Relaxed structures: Pb6SSe3Te2

In Pb6SSe3Te2, every Pb atom was replaced by Ge or Sn. Each began in the structure of Pb6SSe3Te2, and the atoms and the lattice relaxed within its symmetry.

Pb6SSe3Te2 (Pmm2), relaxed in PBEsol (our DFT code):
{"group": "Pmm2", "cell": {"a": 4.358, "b": 6.229, "c": 13.091}, "sites": [["Pb", "1a", 0, 0, 0.0001], ["Pb", "1a", 0, 0, 0.3236], ["Pb", "1a", 0, 0, 0.6768], ["Pb", "1d", 0.5, 0.5, 0.1815], ["Pb", "1d", 0.5, 0.5, 0.4906], ["Pb", "1d", 0.5, 0.5, 0.8215], ["S", "1b", 0, 0.5, 0.337], ["Se", "1b", 0, 0.5, 0.6606], ["Se", "1c", 0.5, 0, 0.165], ["Se", "1c", 0.5, 0, 0.8384], ["Te", "1b", 0, 0.5, 0.0036], ["Te", "1c", 0.5, 0, 0.5014]]}

Pb6SSe3Te2 (Pmm2), relaxed in SOGGA (VASP):
{"group": "Pmm2", "cell": {"a": 4.336, "b": 6.196, "c": 13.021}, "sites": [["Pb", "1a", 0, 0, 0.0003], ["Pb", "1a", 0, 0, 0.3236], ["Pb", "1a", 0, 0, 0.6772], ["Pb", "1d", 0.5, 0.5, 0.1819], ["Pb", "1d", 0.5, 0.5, 0.4906], ["Pb", "1d", 0.5, 0.5, 0.8214], ["S", "1b", 0, 0.5, 0.3369], ["Se", "1b", 0, 0.5, 0.6599], ["Se", "1c", 0.5, 0, 0.1646], ["Se", "1c", 0.5, 0, 0.8387], ["Te", "1b", 0, 0.5, 0.0034], ["Te", "1c", 0.5, 0, 0.5015]]}

Pb6SSe3Te2 (Pmm2), relaxed in LDA (CP2K):
{"group": "Pmm2", "cell": {"a": 4.292, "b": 6.132, "c": 12.915}, "sites": [["Pb", "1a", 0, 0, 0.3219], ["Pb", "1a", 0, 0, 0.6752], ["Pb", "1a", 0, 0, 0.9978], ["Pb", "1d", 0.5, 0.5, 0.1787], ["Pb", "1d", 0.5, 0.5, 0.4875], ["Pb", "1d", 0.5, 0.5, 0.8187], ["S", "1b", 0, 0.5, 0.3402], ["Se", "1b", 0, 0.5, 0.6631], ["Se", "1c", 0.5, 0, 0.1666], ["Se", "1c", 0.5, 0, 0.8405], ["Te", "1b", 0, 0.5, 0.0063], ["Te", "1c", 0.5, 0, 0.5034]]}

Ge6SSe3Te2 (Pmm2), unstable to distortion according to a learned potential, relaxed in PBEsol (our DFT code):
{"group": "Pmm2", "cell": {"a": 3.962, "b": 5.693, "c": 12.234}, "sites": [["Ge", "1a", 0, 0, 0.3177], ["Ge", "1a", 0, 0, 0.6672], ["Ge", "1a", 0, 0, 0.9889], ["Ge", "1d", 0.5, 0.5, 0.1718], ["Ge", "1d", 0.5, 0.5, 0.4775], ["Ge", "1d", 0.5, 0.5, 0.8144], ["S", "1b", 0, 0.5, 0.3475], ["Se", "1b", 0, 0.5, 0.6724], ["Se", "1c", 0.5, 0, 0.1758], ["Se", "1c", 0.5, 0, 0.846], ["Te", "1b", 0, 0.5, 0.0125], ["Te", "1c", 0.5, 0, 0.5083]]}

Ge6SSe3Te2 (Pmm2), unstable to distortion according to a learned potential, relaxed in SOGGA (VASP):
{"group": "Pmm2", "cell": {"a": 3.946, "b": 5.648, "c": 12.031}, "sites": [["Ge", "1a", 0, 0, 0.3187], ["Ge", "1a", 0, 0, 0.6699], ["Ge", "1a", 0, 0, 0.9921], ["Ge", "1d", 0.5, 0.5, 0.1743], ["Ge", "1d", 0.5, 0.5, 0.4796], ["Ge", "1d", 0.5, 0.5, 0.8154], ["S", "1b", 0, 0.5, 0.346], ["Se", "1b", 0, 0.5, 0.6692], ["Se", "1c", 0.5, 0, 0.1726], ["Se", "1c", 0.5, 0, 0.845], ["Te", "1b", 0, 0.5, 0.0107], ["Te", "1c", 0.5, 0, 0.5066]]}

Ge6SSe3Te2 (Pmm2), unstable to distortion according to a learned potential, relaxed in LDA (CP2K):
{"group": "Pmm2", "cell": {"a": 3.929, "b": 5.658, "c": 12.198}, "sites": [["Ge", "1a", 0, 0, 0.3163], ["Ge", "1a", 0, 0, 0.6663], ["Ge", "1a", 0, 0, 0.9879], ["Ge", "1d", 0.5, 0.5, 0.1716], ["Ge", "1d", 0.5, 0.5, 0.4772], ["Ge", "1d", 0.5, 0.5, 0.8135], ["S", "1b", 0, 0.5, 0.3483], ["Se", "1b", 0, 0.5, 0.6732], ["Se", "1c", 0.5, 0, 0.1766], ["Se", "1c", 0.5, 0, 0.8466], ["Te", "1b", 0, 0.5, 0.0137], ["Te", "1c", 0.5, 0, 0.5089]]}

Sn6SSe3Te2 (Pmm2), relaxed in PBEsol (our DFT code):
{"group": "Pmm2", "cell": {"a": 4.244, "b": 6.074, "c": 12.745}, "sites": [["S", "1b", 0, 0.5, 0.34], ["Se", "1b", 0, 0.5, 0.6609], ["Se", "1c", 0.5, 0, 0.164], ["Se", "1c", 0.5, 0, 0.8394], ["Sn", "1a", 0, 0, 0.323], ["Sn", "1a", 0, 0, 0.6765], ["Sn", "1a", 0, 0, 0.9999], ["Sn", "1d", 0.5, 0.5, 0.181], ["Sn", "1d", 0.5, 0.5, 0.4889], ["Sn", "1d", 0.5, 0.5, 0.8201], ["Te", "1b", 0, 0.5, 0.005], ["Te", "1c", 0.5, 0, 0.5012]]}

Sn6SSe3Te2 (Pmm2), relaxed in SOGGA (VASP):
{"group": "Pmm2", "cell": {"a": 4.219, "b": 6.033, "c": 12.66}, "sites": [["S", "1b", 0, 0.5, 0.3383], ["Se", "1b", 0, 0.5, 0.6585], ["Se", "1c", 0.5, 0, 0.1624], ["Se", "1c", 0.5, 0, 0.8388], ["Sn", "1a", 0, 0, 0.0004], ["Sn", "1a", 0, 0, 0.3231], ["Sn", "1a", 0, 0, 0.6772], ["Sn", "1d", 0.5, 0.5, 0.1837], ["Sn", "1d", 0.5, 0.5, 0.4914], ["Sn", "1d", 0.5, 0.5, 0.822], ["Te", "1b", 0, 0.5, 0.0039], ["Te", "1c", 0.5, 0, 0.5003]]}

Sn6SSe3Te2 (Pmm2), relaxed in LDA (CP2K):
{"group": "Pmm2", "cell": {"a": 4.21, "b": 6.03, "c": 12.704}, "sites": [["S", "1b", 0, 0.5, 0.3437], ["Se", "1b", 0, 0.5, 0.6645], ["Se", "1c", 0.5, 0, 0.167], ["Se", "1c", 0.5, 0, 0.842], ["Sn", "1a", 0, 0, 0.3207], ["Sn", "1a", 0, 0, 0.6737], ["Sn", "1a", 0, 0, 0.9967], ["Sn", "1d", 0.5, 0.5, 0.1773], ["Sn", "1d", 0.5, 0.5, 0.4857], ["Sn", "1d", 0.5, 0.5, 0.8172], ["Te", "1b", 0, 0.5, 0.0078], ["Te", "1c", 0.5, 0, 0.5036]]}

Sn6SSe3Te2 (Pmm2), held on the lattice of Pb6SSe3Te2, relaxed in r2SCAN (our DFT code):
{"group": "Pmm2", "cell": {"a": 4.414, "b": 6.309, "c": 13.305}, "sites": [["S", "1b", 0, 0.5, 0.3502], ["Se", "1b", 0, 0.5, 0.6763], ["Se", "1c", 0.5, 0, 0.1784], ["Se", "1c", 0.5, 0, 0.848], ["Sn", "1a", 0, 0, 0.3155], ["Sn", "1a", 0, 0, 0.665], ["Sn", "1a", 0, 0, 0.9859], ["Sn", "1d", 0.5, 0.5, 0.1685], ["Sn", "1d", 0.5, 0.5, 0.4752], ["Sn", "1d", 0.5, 0.5, 0.8125], ["Te", "1b", 0, 0.5, 0.0143], ["Te", "1c", 0.5, 0, 0.5101]]}

Sn6SSe3Te2 (Pmm2), held on the lattice of Pb6SSe3Te2, relaxed in PBEsol (our DFT code):
{"group": "Pmm2", "cell": {"a": 4.358, "b": 6.229, "c": 13.09}, "sites": [["S", "1b", 0, 0.5, 0.3464], ["Se", "1b", 0, 0.5, 0.6703], ["Se", "1c", 0.5, 0, 0.1721], ["Se", "1c", 0.5, 0, 0.8445], ["Sn", "1a", 0, 0, 0.3184], ["Sn", "1a", 0, 0, 0.6703], ["Sn", "1a", 0, 0, 0.9922], ["Sn", "1d", 0.5, 0.5, 0.1732], ["Sn", "1d", 0.5, 0.5, 0.4799], ["Sn", "1d", 0.5, 0.5, 0.8147], ["Te", "1b", 0, 0.5, 0.0112], ["Te", "1c", 0.5, 0, 0.5067]]}

Sn6SSe3Te2 (Pmm2), held on the lattice of Pb6SSe3Te2, relaxed in SOGGA (VASP):
{"group": "Pmm2", "cell": {"a": 4.336, "b": 6.195, "c": 13.019}, "sites": [["S", "1b", 0, 0.5, 0.3454], ["Se", "1b", 0, 0.5, 0.668], ["Se", "1c", 0.5, 0, 0.1698], ["Se", "1c", 0.5, 0, 0.8435], ["Sn", "1a", 0, 0, 0.3195], ["Sn", "1a", 0, 0, 0.6722], ["Sn", "1a", 0, 0, 0.9944], ["Sn", "1d", 0.5, 0.5, 0.1749], ["Sn", "1d", 0.5, 0.5, 0.4816], ["Sn", "1d", 0.5, 0.5, 0.8154], ["Te", "1b", 0, 0.5, 0.0099], ["Te", "1c", 0.5, 0, 0.5054]]}

Sn6SSe3Te2 (Pmm2), held on the lattice of Pb6SSe3Te2, relaxed in LDA (CP2K):
{"group": "Pmm2", "cell": {"a": 4.291, "b": 6.133, "c": 12.918}, "sites": [["S", "1b", 0, 0.5, 0.3464], ["Se", "1b", 0, 0.5, 0.6691], ["Se", "1c", 0.5, 0, 0.1714], ["Se", "1c", 0.5, 0, 0.8446], ["Sn", "1a", 0, 0, 0.3181], ["Sn", "1a", 0, 0, 0.6702], ["Sn", "1a", 0, 0, 0.9924], ["Sn", "1d", 0.5, 0.5, 0.1738], ["Sn", "1d", 0.5, 0.5, 0.4815], ["Sn", "1d", 0.5, 0.5, 0.8149], ["Te", "1b", 0, 0.5, 0.0109], ["Te", "1c", 0.5, 0, 0.5067]]}
